Relaxed structures: Sn2TiO4

In Sn2TiO4, one Sn atom in 8 was replaced by Cu or Ag. All runs used one cell of 28 atoms, in which the atoms and the lattice relaxed.

Sn2TiO4 (P42/mbc), relaxed in BEEF-vdW (VASP):
{"group": "P4_2/mbc", "cell": {"a": 8.674, "c": 6.03}, "sites": [["O", "8g", 0.1626, 0.3374, 0.25], ["O", "8h", 0.0972, 0.6178, 0], ["Sn", "8h", 0.1477, 0.1639, 0], ["Ti", "4d", 0, 0.5, 0.25]]}

Cu substituting for Sn in Sn2TiO4 (P42/mbc), 1 in 8, spin-polarized, relaxed in r2SCAN (our DFT code):
28
Lattice="0 0 5.9519 8.1169 -0.1 0 -0.093 8.8017 0" pbc="T T T"
O 3.215 0.811 0
Cu 1.79 2.033 0
Sn 5.074 2.777 0
O 7.087 3.406 0
O 0.814 5.33 0
Sn 2.911 5.834 0
Sn 6.968 7.277 0
O 4.848 7.701 0
O 5.392 1.35 1.487
O 1.155 2.92 1.536
Ti 8.017 4.29 1.488
O 6.727 5.814 1.486
O 2.638 7.25 1.499
Ti 3.961 8.706 1.493
O 3.027 0.723 2.976
Sn 6.885 1.325 2.976
Sn 2.667 2.921 2.976
O 6.953 3.515 2.976
O 0.924 5.219 2.976
Sn 5.26 5.729 2.976
Sn 1.155 7.377 2.976
O 5 7.89 2.976
O 1.155 2.92 4.416
O 5.392 1.35 4.465
Ti 8.017 4.29 4.464
O 6.727 5.814 4.466
O 2.638 7.25 4.453
Ti 3.961 8.706 4.459

Cu substituting for Sn in Sn2TiO4 (P42/mbc), 1 in 8, spin-polarized, relaxed in PBEsol (our DFT code):
28
Lattice="0 0 5.9525 7.8592 -0.1011 0 -0.0904 8.8694 0" pbc="T T T"
O 3.084 0.782 0
Cu 1.776 2.112 0
Sn 4.814 2.772 0
O 6.788 3.499 0
O 0.843 5.316 0
Sn 2.921 5.896 0
Sn 6.823 7.345 0
O 4.715 7.76 0
O 5.233 1.366 1.488
Ti 7.756 4.322 1.487
O 6.546 5.893 1.504
O 2.548 7.291 1.507
Ti 3.831 8.773 1.497
O 1.059 2.891 1.563
O 2.889 0.702 2.976
Sn 6.743 1.395 2.976
Sn 2.603 2.902 2.976
O 6.663 3.585 2.976
O 0.946 5.22 2.976
Sn 5.053 5.809 2.976
Sn 1.047 7.38 2.976
O 4.881 7.976 2.976
O 1.059 2.891 4.39
O 6.546 5.893 4.449
O 2.548 7.291 4.446
O 5.233 1.366 4.464
Ti 7.756 4.322 4.465
Ti 3.831 8.773 4.455

Cu substituting for Sn in Sn2TiO4 (P42/mbc), 1 in 8, spin-polarized, relaxed in BEEF-vdW (VASP):
28
Lattice="0 0 6.0548 8.6512 -0.0911 0 -0.0921 8.5916 0" pbc="T T T"
O 3.504 0.863 0
Cu 1.918 1.937 0
Sn 5.522 2.812 0
O 7.63 3.284 0
O 0.818 5.238 0
Sn 2.985 5.616 0
Sn 7.326 7.183 0
O 5.128 7.486 0
O 5.71 1.346 1.519
Ti 8.559 4.182 1.508
O 7.209 5.691 1.517
O 2.86 7.068 1.524
Ti 4.234 8.508 1.513
O 1.191 2.802 1.558
O 3.292 0.738 3.027
Sn 7.231 1.201 3.027
Sn 2.72 2.953 3.027
O 7.486 3.411 3.027
O 0.946 5.103 3.027
Sn 5.724 5.505 3.027
Sn 1.349 7.295 3.027
O 5.278 7.685 3.027
O 5.71 1.346 4.536
O 1.191 2.802 4.497
Ti 8.559 4.182 4.546
O 7.209 5.691 4.538
O 2.86 7.068 4.531
Ti 4.234 8.508 4.542

Ag substituting for Sn in Sn2TiO4 (P42/mbc), 1 in 8, relaxed in r2SCAN (our DFT code):
28
Lattice="0 0 5.9586 8.1006 -0.1123 0 -0.1076 8.5707 0" pbc="T T T"
Ag 0.674 0.896 0
O 3.238 0.852 0
Sn 4.997 2.817 0
O 7.002 3.417 0
O 0.942 5.152 0
Sn 2.979 5.63 0
Sn 7.006 7.206 0
O 4.932 7.548 0
Ti 4.051 -0.028 1.478
O 5.347 1.455 1.5
O 1.055 2.727 1.526
Ti -0.008 4.218 1.483
O 6.889 5.837 1.505
O 2.711 7.017 1.493
O 3.001 0.682 2.979
Sn 6.844 1.303 2.979
Sn 2.552 2.834 2.979
O 6.942 3.494 2.979
O 1.034 5.032 2.979
Sn 5.415 5.662 2.979
Sn 1.202 7.181 2.979
O 5.058 7.803 2.979
O 1.055 2.727 4.432
Ti 4.051 -0.028 4.48
O 5.347 1.455 4.459
Ti -0.008 4.218 4.475
O 6.889 5.837 4.453
O 2.711 7.017 4.466

Ag substituting for Sn in Sn2TiO4 (P42/mbc), 1 in 8, relaxed in BEEF-vdW (VASP):
28
Lattice="0 0 6.059 8.2997 -0.1236 0 -0.1204 8.7042 0" pbc="T T T"
O 3.334 0.84 0
Ag 0.686 0.907 0
Sn 5.152 2.86 0
O 7.198 3.464 0
O 0.943 5.226 0
Sn 3.018 5.718 0
Sn 7.137 7.301 0
O 5.03 7.658 0
Ti 4.149 -0.034 1.504
O 5.47 1.461 1.524
Ti -0.008 4.28 1.508
O 7.062 5.919 1.537
O 2.774 7.133 1.522
O 1.067 2.78 1.555
O 3.101 0.694 3.029
Sn 6.992 1.312 3.029
Sn 2.603 2.895 3.029
O 7.126 3.545 3.029
O 1.045 5.102 3.029
Sn 5.555 5.741 3.029
Sn 1.227 7.287 3.029
O 5.155 7.918 3.029
O 5.47 1.461 4.535
O 1.067 2.78 4.504
O 7.062 5.919 4.522
O 2.774 7.133 4.537
Ti 4.149 -0.034 4.555
Ti -0.008 4.28 4.551

Ag substituting for Sn in Sn2TiO4 (P42/mbc), 1 in 8, relaxed in HSE06 (our DFT code):
28
Lattice="0 0 5.9495 8.0563 -0.1157 0 -0.1099 8.6249 0" pbc="T T T"
O 3.218 0.819 0
Ag 0.659 0.898 0
Sn 4.956 2.816 0
O 6.941 3.463 0
O 0.955 5.16 0
Sn 2.979 5.679 0
Sn 6.97 7.23 0
O 4.912 7.614 0
Ti 4.031 -0.035 1.476
O 5.31 1.459 1.491
O 1.039 2.768 1.53
Ti -0.009 4.246 1.484
O 6.852 5.868 1.502
O 2.704 7.059 1.487
O 2.995 0.68 2.975
Sn 6.803 1.325 2.975
Sn 2.544 2.85 2.975
O 6.898 3.525 2.975
O 1.023 5.059 2.975
Sn 5.379 5.705 2.975
Sn 1.192 7.211 2.975
O 5.024 7.852 2.975
O 1.039 2.768 4.42
O 6.852 5.868 4.448
Ti 4.031 -0.035 4.473
O 5.31 1.459 4.458
Ti -0.009 4.246 4.465
O 2.704 7.059 4.462
